Relaxed structures: MoSSe

In a sheet of MoSSe, every Mo atom was replaced by V, Zr, W or Re. Each began in the structure of MoSSe, and the atoms and the in-plane lattice relaxed within its symmetry.

A sheet of VSSe, spin-polarized, relaxed in PBEsol (Quantum ESPRESSO):
3
Lattice="3.1992 0 0 -1.5996 2.7706 0 0 0 16.1527" pbc="T T F"
S 1.6 0.924 6.557
V 0 1.847 7.967
Se 1.6 0.924 9.62

A sheet of VSSe, held on the lattice of MoSSe, spin-polarized, relaxed in PBEsol (Quantum ESPRESSO):
3
Lattice="3.2026 0 0 -1.6013 2.7735 0 0 0 16.2428" pbc="T T F"
S 1.601 0.925 6.6
V 0 1.849 8.009
Se 1.601 0.925 9.662
